Relaxed structures: PtNiAl2

Films of PtNiAl2 with (100) faces were cut to different thicknesses. Each has the bulk's composition, and bare surfaces. Indices refer to the conventional cell of the ordered crystal (Pmn21). The in-plane lattice was held at the bulk's, and all atoms relaxed.

The (100) surface of PtNiAl2 (Pmn21), 4.1 Å film, relaxed in PBE (GPAW):
8
Lattice="5.2177 0 0 0 5.2128 0 0 0 15.0709" pbc="T T F"
Pt 3.524 0.745 6.469
Al 3.117 3.263 6.51
Ni 0.909 1.816 6.576
Al 0.571 4.602 6.556
Al 4.646 1.995 8.515
Ni 4.309 4.423 8.495
Al 2.1 0.657 8.561
Pt 1.694 3.351 8.602

The (100) surface of PtNiAl2 (Pmn21), 6.2 Å film, relaxed in PBE (GPAW):
12
Lattice="5.2177 0 0 0 5.2128 0 0 0 17.1418" pbc="T T F"
Pt 3.572 0.742 6.54
Al 3.165 3.233 6.516
Al 0.581 4.658 6.512
Ni 0.973 1.844 6.579
Al 2.107 0.773 8.571
Al 4.736 1.828 8.571
Pt 1.578 3.498 8.571
Ni 4.211 4.224 8.571
Pt 3.572 0.742 10.602
Ni 0.973 1.844 10.563
Al 3.165 3.233 10.626
Al 0.581 4.658 10.629

The (100) surface of PtNiAl2 (Pmn21), 8.3 Å film, relaxed in PBE (GPAW):
16
Lattice="5.2177 0 0 0 5.2128 0 0 0 19.2128" pbc="T T F"
Pt 3.553 0.727 6.517
Al 3.146 3.243 6.507
Al 0.576 4.65 6.513
Ni 0.966 1.865 6.561
Al 4.714 1.881 8.531
Al 2.093 0.734 8.57
Pt 1.561 3.452 8.618
Ni 4.197 4.298 8.589
Pt 3.657 0.846 10.595
Ni 1.021 1.692 10.624
Al 3.125 3.341 10.643
Al 0.504 4.488 10.682
Al 2.072 0.637 12.706
Al 4.642 2.044 12.7
Pt 1.665 3.334 12.696
Ni 4.252 4.471 12.652
